Relaxed structures: V3GeO8

In V3GeO8, every V atom was replaced by Si or Sn. Each began in the structure of V3GeO8, and the atoms and the lattice relaxed within its symmetry.

Si3GeO8 (Immm), relaxed in r2SCAN (VASP):
{"group": "Immm", "cell": {"a": 5.452, "b": 5.975, "c": 6.024}, "sites": [["Ge", "2d", 0, 0.5, 0], ["O", "4i", 0, 0, 0.191], ["O", "4j", 0, 0.5, 0.3117], ["O", "8n", 0.2386, 0.1982, 0.5], ["Si", "2c", 0, 0, 0.5], ["Si", "4e", 0.2491, 0.5, 0.5]]}

Sn3GeO8 (Immm), relaxed in r2SCAN (VASP):
{"group": "Immm", "cell": {"a": 6.253, "b": 6.617, "c": 6.635}, "sites": [["Ge", "2c", 0, 0, 0.5], ["O", "4g", 0, 0.1973, 0], ["O", "4h", 0, 0.297, 0.5], ["O", "8m", 0.2326, 0, 0.3125], ["Sn", "2d", 0, 0.5, 0], ["Sn", "4e", 0.2493, 0, 0]]}

Sn3GeO8 (Immm), held on the lattice of V3GeO8, relaxed in r2SCAN (VASP):
{"group": "Immm", "cell": {"a": 5.927, "b": 6.26, "c": 6.28}, "sites": [["Ge", "2d", 0, 0.5, 0], ["O", "4i", 0, 0, 0.1992], ["O", "4j", 0, 0.5, 0.2914], ["O", "8n", 0.232, 0.3096, 0], ["Sn", "2c", 0, 0, 0.5], ["Sn", "4e", 0.2488, 0.5, 0.5]]}

Sn3GeO8 (Immm), held on the lattice of V3GeO8, relaxed in PBEsol (VASP):
{"group": "Immm", "cell": {"a": 5.73, "b": 6.325, "c": 6.392}, "sites": [["Ge", "2d", 0, 0.5, 0], ["O", "4i", 0, 0, 0.2022], ["O", "4j", 0, 0.5, 0.2889], ["O", "8n", 0.2316, 0.3074, 0], ["Sn", "2c", 0, 0, 0.5], ["Sn", "4e", 0.2486, 0.5, 0.5]]}
